Monoclinic Al2BNP2 from first principles

Al2BNP2 was derived from Ga2BNP2 (Cm; itself made from GaP by substitution) by replacing Ga by Al.

We optimised the atoms and lattice with plane-wave r2SCAN in VASP, keeping the symmetry. We then ran the hybrid HSE06 (VASP) and RPA@r2SCAN (VASP) on the result. For comparison we relaxed it with PBEsol (VASP).

Computing times, on virtual CPUs of a shared Intel Xeon server
Method | k-points | One run
r2SCAN (VASP) | 11×9×11 | 3.4 min on 2 CPUs
PBEsol (VASP) | 11×9×11 | 2.5 min on 1 CPU
MS0 (VASP) | 11×9×11 | 3.6 min on 2 CPUs
HSE06 (VASP) | 6×5×6 | 3.4 min on 16 CPUs
RPA@r2SCAN (VASP) | n/a | 28 min on 8 CPUs
One run is the wall time to compute the 6-atom cell from scratch, at fixed geometry with those k-points, plus any analysis of its bands, orbitals and charges, which differs between methods. The RPA's time for a cell covers about twenty starts of its program, on the primitive cell and several k-meshes, which count as one run.

The formation energy's elemental references include orthorhombic P. The RPA's numerical error is about 5 meV per atom in a crystal with a clear gap and 15 in one without, or at times three times that, so it doesn't resolve smaller differences.

The crystal is monoclinic (Cm). Its primitive cell in extended XYZ format, in Å:
6
Lattice="0 3.3665 0 -2.0303 0 4.4232 3.5692 -1.6833 4.4304" pbc="T T T"
B -1.725 0 4.38
N -0.187 0 4.085
P -0.346 1.683 0.92
P 0.584 1.683 7.203
Al 0.892 0 5.674
Al 0.307 1.683 3.187

B has 1 N at 1.57 and 3 P at 2.04 to 2.05 Å.

Property | Method and value
Band gap (eV) | r2SCAN gives 0.64, HSE06 gives 1.04, PBEsol gives 0.12
Formation energy (eV/atom) | r2SCAN gives −0.686, PBEsol gives −0.597, RPA@r2SCAN gives −0.703
Volume per atom (Å³) | r2SCAN gives 13.91, PBEsol gives 13.85
Harmonic-mean hole mass (m_e) | r2SCAN gives 0.39

In r2SCAN the gap is indirect; the valence edge is mainly P p; the conduction edge is mainly Al p and P s.

At 0 K, the machine-learned potential SevenNet-l3i5 finds no imaginary vibration in a supercell of 24 atoms.